Relaxed structures: Zr2TiN3

In Zr2TiN3, one Ti atom in 4 was replaced by Mn or W. All runs used one cell of 24 atoms, in which the atoms and the lattice relaxed.

Mn substituting for Ti in Zr2TiN3 (P-3m1), 1 in 4, spin-polarized, relaxed in PBEsol (VASP):
{"group": "P-3m1", "cell": {"a": 6.323, "c": 7.66}, "sites": [["Mn", "1b", 0, 0, 0.5], ["N", "1a", 0, 0, 0], ["N", "2d", "1/3", "2/3", 0.6524], ["N", "3e", 0, 0.5, 0], ["N", "6i", 0.1709, 0.3417, 0.3446], ["Ti", "3f", 0, 0.5, 0.5], ["Zr", "2d", "1/3", "2/3", 0.1676], ["Zr", "6i", 0.1663, 0.3325, 0.8227]]}

W substituting for Ti in Zr2TiN3 (P-3m1), 1 in 4, relaxed in PBEsol (VASP):
{"group": "P-3m1", "cell": {"a": 6.312, "c": 7.655}, "sites": [["N", "1a", 0, 0, 0], ["N", "2d", "1/3", "2/3", 0.6519], ["N", "3e", 0, 0.5, 0], ["N", "6i", 0.1695, 0.339, 0.3486], ["Ti", "3f", 0, 0.5, 0.5], ["W", "1b", 0, 0, 0.5], ["Zr", "2d", "1/3", "2/3", 0.1725], ["Zr", "6i", 0.166, 0.332, 0.8235]]}
